Relaxed structures from a DFT study of SiGe (F-43m) with Sb on 6.25% of the Si sites (1.5×10²¹ cm⁻³); ordered alloy, periodic array of neutral dopants, at the undoped r2SCAN lattice

They can include metastable forms, forms that only their symmetry keeps from distorting, and reference structures, such as a clean host or a free molecule. Many lattices were held, and may come from another functional.

A doped cell (Ge16Si15Sb), relaxed in r2SCAN on the undoped crystal's lattice:
{"group": "I-43m", "cell": {"a": 11.094}, "sites": [["Ge", "8c", 0.1361, 0.1361, 0.8639], ["Ge", "24g", 0.1239, 0.1239, 0.3752], ["Sb", "2a", 0, 0, 0], ["Si", "6b", 0, 0, 0.5], ["Si", "24g", 0.0014, 0.2527, 0.2527]]}
